Relaxed structures: ZrTiGeSi3

Films of ZrTiGeSi3 with (100) faces were cut to different thicknesses. Each has the bulk's composition, and bare surfaces. Indices refer to the conventional cell of the ordered crystal (C2). The in-plane lattice was held at the bulk's, and all atoms relaxed.

ZrTiGeSi3 (C2), relaxed in r2SCAN (VASP):
{"group": "C2", "cell": {"a": 5.004, "b": 8.582, "c": 5.063, "beta": 119.43}, "sites": [["Ge", "2a", 0, 0.1613, 0], ["Si", "2a", 0, 0.8406, 0], ["Si", "2b", 0, 0.5925, 0.5], ["Si", "2b", 0, 0.9039, 0.5], ["Ti", "2b", 0, 0.2521, 0.5], ["Zr", "2a", 0, 0.4996, 0]]}

The (100) surface of ZrTiGeSi3 (C2), 4.3 Å film, relaxed in r2SCAN (VASP):
12
Lattice="5.0627 0 0 0 8.5832 0 0 0 15.1651" pbc="T T F"
Ge 3.98 2.844 6.406
Si 0.988 4.4 6.383
Zr 3.805 0.126 6.508
Si 2.655 6.15 6.48
Si 1.235 8.098 6.497
Ti 1.47 1.985 7.301
Ti 4.975 6.277 7.864
Si 3.79 1.858 8.685
Si 0.148 3.806 8.668
Zr 2.64 4.418 8.657
Si 0.395 0.109 8.782
Ge 2.466 7.135 8.76

The (100) surface of ZrTiGeSi3 (C2), 6.5 Å film, relaxed in r2SCAN (VASP):
18
Lattice="5.0627 0 0 0 8.5832 0 0 0 17.3301" pbc="T T F"
Ge 3.818 2.847 6.292
Zr 3.849 0.091 6.426
Ti 1.313 2.147 6.647
Si 3.592 5.952 6.565
Si 1.288 8.058 6.642
Si 0.573 4.679 6.786
Si 0.078 0.75 8.665
Si 2.609 1.363 8.665
Si 0.078 3.184 8.665
Zr 2.609 4.272 8.665
Ti 0.078 6.503 8.665
Ge 2.609 7.193 8.665
Si 4.646 4.679 10.544
Ti 3.906 2.147 10.683
Si 3.931 8.058 10.688
Si 1.627 5.952 10.765
Zr 1.37 0.091 10.904
Ge 1.401 2.847 11.038

The (100) surface of ZrTiGeSi3 (C2), 8.7 Å film, relaxed in r2SCAN (VASP):
24
Lattice="5.0627 0 0 0 8.5832 0 0 0 19.4952" pbc="T T F"
Ge 3.763 2.79 6.307
Zr 3.852 0.087 6.466
Si 3.548 5.992 6.474
Ti 1.273 2.156 6.727
Si 1.287 8.119 6.73
Si 0.404 4.617 6.775
Zr 2.588 4.322 8.473
Ti 0.082 6.464 8.633
Ge 2.587 7.192 8.603
Si 0.11 0.797 8.73
Si 2.698 1.37 8.699
Si 0.038 3.305 8.789
Si 3.954 7.596 10.706
Si 3.883 5.089 10.765
Si 1.295 5.661 10.796
Ti 3.91 2.173 10.862
Ge 1.405 2.9 10.892
Zr 1.405 0.03 11.022
Si 3.588 0.325 12.72
Si 2.705 3.827 12.766
Ti 2.719 6.448 12.768
Si 0.445 1.7 13.021
Zr 0.14 4.378 13.029
Ge 0.229 7.081 13.188
